Computed properties of In4S3Se3 (P2/m)

The starting structure is that of In2Se3 (C2/m), with half of the Se replaced by S in one ordered arrangement.

How was it computed?
We optimised the atoms and lattice with plane-wave PBE+D3(BJ) in GPAW, keeping the symmetry. We then ran the hybrid PBE0@PBE (GPAW) and r2SCAN+rVV10 (VASP) on the result.

Computing times, on virtual CPUs of a shared server
Method | k-points | One run
PBE+D3(BJ) (GPAW) | 9×5×4 | 2.9 min on 8 CPUs
r2SCAN+rVV10 (VASP) | 9×5×4 | not given
PBE0@PBE (GPAW) | 5×3×2 | 4.8 min on 4 CPUs
One run is the wall time to compute the 10-atom cell from scratch, at fixed geometry with those k-points, plus any analysis of its bands, orbitals and charges, which differs between methods.

A machine-learned potential finds that this structure, once disturbed, distorts and gains at least 7 meV per atom. The PBE0@PBE k-mesh misses a band edge, which was reached by a step of 0.10 eV along the PBE+D3(BJ) bands. The formation energy's elemental references include the S8 molecule.

Where are the atoms?
data_In4S3Se3
_symmetry_space_group_name_H-M 'P2/m'
_symmetry_Int_Tables_number 10
_cell_length_a 6.72
_cell_length_b 3.879
_cell_length_c 9.173
_cell_angle_alpha 90
_cell_angle_beta 90.31
_cell_angle_gamma 90
loop_
_atom_site_label
_atom_site_fract_x
_atom_site_fract_y
_atom_site_fract_z
S1 0.6666 0 0.3302
S2 0.5 0.5 0
Se1 0 0 0
Se2 0.1734 0.5 0.3468
In1 0.3399 0 0.1939
In2 0.1686 0.5 0.7978

In has 3 S at 2.52 to 2.89 and 3 Se at 2.65 to 2.92 Å.

What does the calculation predict?
Band gap (eV): PBE+D3(BJ) gives 0.04, PBE0@PBE gives 1.35, r2SCAN+rVV10 gives 0.31
Formation energy (eV/atom): PBE+D3(BJ) gives −0.568
Volume per atom (Å³): PBE+D3(BJ) gives 23.91

Local-orbital vdW-DF in the program SIESTA disagrees on the volume per atom, giving 27.40 Å³.